Relaxed structures: Pd4SiGe

In Pd4SiGe, every Pd atom was replaced by Ni or Ir. Each began in the structure of Pd4SiGe, and the atoms and the lattice relaxed within its symmetry.

Ir4SiGe (P-6m2), unstable to distortion according to a learned potential, relaxed in PBEsol (VASP):
{"group": "P-6m2", "cell": {"a": 4.196, "c": 5.47}, "sites": [["Ge", "1f", "2/3", "1/3", 0.5], ["Ir", "1b", 0, 0, 0.5], ["Ir", "1e", "2/3", "1/3", 0], ["Ir", "2h", "1/3", "2/3", 0.2458], ["Si", "1a", 0, 0, 0]]}

Ir4SiGe (P-6m2), unstable to distortion according to a learned potential, relaxed in RPBE (our DFT code):
{"group": "P-6m2", "cell": {"a": 4.248, "c": 5.569}, "sites": [["Ge", "1f", "2/3", "1/3", 0.5], ["Ir", "1b", 0, 0, 0.5], ["Ir", "1e", "2/3", "1/3", 0], ["Ir", "2h", "1/3", "2/3", 0.2449], ["Si", "1a", 0, 0, 0]]}

Ir4SiGe (P-6m2), unstable to distortion according to a learned potential, relaxed in r2SCAN (our DFT code):
{"group": "P-6m2", "cell": {"a": 4.199, "c": 5.495}, "sites": [["Ge", "1f", "2/3", "1/3", 0.5], ["Ir", "1b", 0, 0, 0.5], ["Ir", "1e", "2/3", "1/3", 0], ["Ir", "2h", "1/3", "2/3", 0.2452], ["Si", "1a", 0, 0, 0]]}

Ni4SiGe (P-6m2), held on the lattice of Pd4SiGe, relaxed in PBEsol (VASP):
{"group": "P-6m2", "cell": {"a": 4.212, "c": 5.558}, "sites": [["Ge", "1f", "2/3", "1/3", 0.5], ["Ni", "1b", 0, 0, 0.5], ["Ni", "1e", "2/3", "1/3", 0], ["Ni", "2h", "1/3", "2/3", 0.2375], ["Si", "1a", 0, 0, 0]]}

Ni4SiGe (P-6m2), held on the lattice of Pd4SiGe, relaxed in RPBE (our DFT code):
{"group": "P-6m2", "cell": {"a": 4.278, "c": 5.769}, "sites": [["Ge", "1f", "2/3", "1/3", 0.5], ["Ni", "1b", 0, 0, 0.5], ["Ni", "1e", "2/3", "1/3", 0], ["Ni", "2h", "1/3", "2/3", 0.2331], ["Si", "1a", 0, 0, 0]]}

Ni4SiGe (P-6m2), held on the lattice of Pd4SiGe, relaxed in r2SCAN (our DFT code):
{"group": "P-6m2", "cell": {"a": 4.214, "c": 5.667}, "sites": [["Ge", "1f", "2/3", "1/3", 0.5], ["Ni", "1b", 0, 0, 0.5], ["Ni", "1e", "2/3", "1/3", 0], ["Ni", "2h", "1/3", "2/3", 0.2331], ["Si", "1a", 0, 0, 0]]}
